Computed properties of In2AlGaSb4 (P3m1)

In2AlGaSb4 was built from InGaN2 (P3m1; itself made from InN by substitution) by replacing 50% of the Ga by Al in an ordered pattern, then replacing N by Sb.

Method
VASP relaxed the cell in PBEsol, with PBE PAW potentials (Al, Ga_d, In_d, Sb), a 520 eV cutoff, Gaussian smearing of 0.02 eV. A copy was also relaxed with the machine-learned potential PET-OMAD-S.

Computing times, on virtual CPUs of a shared server
Method | k-points | One run
PBEsol (VASP) | 6×6×2 | not given
r2SCAN+D3(BJ) (GPAW) | 6×6×2 | 11 min on 6 CPUs
PET-OMAD-S | n/a | under 1 s on 1 CPU
One run is the wall time to compute the 8-atom cell from scratch, at fixed geometry with those k-points, plus any analysis of its bands, orbitals and charges, which differs between methods.

Structure
The crystal is trigonal (P3m1). Its primitive cell in POSCAR format:
In2AlGaSb4
1.0
2.2333 3.8681 0
2.2333 -3.8681 0
0 0 -14.7028
Sb Al Ga In
4 1 1 2
Direct
0.6667 0.3333 0.0545
0.6667 0.3333 0.5559
0.3333 0.6667 0.3176
0.3333 0.6667 0.8187
0.3333 0.6667 0.4994
0.3333 0.6667 0.9997
0.6667 0.3333 0.2463
0.6667 0.3333 0.7479

Al has 4 Sb at 2.67 to 2.71 Å; In has 4 Sb at 2.78 to 2.82 Å; Ga has 4 Sb at 2.66 to 2.70 Å.

Stability
At 0 K, PET-OMAD-S finds no imaginary vibration in a supercell of 32 atoms.

Properties
Property | PBEsol | PET-OMAD-S
Formation energy (eV/atom) | −0.064 | −0.078
Volume per atom (Å³) | 31.75 | 31.63
Bulk modulus (GPa) | n/a | 45

It has no band gap in PBEsol.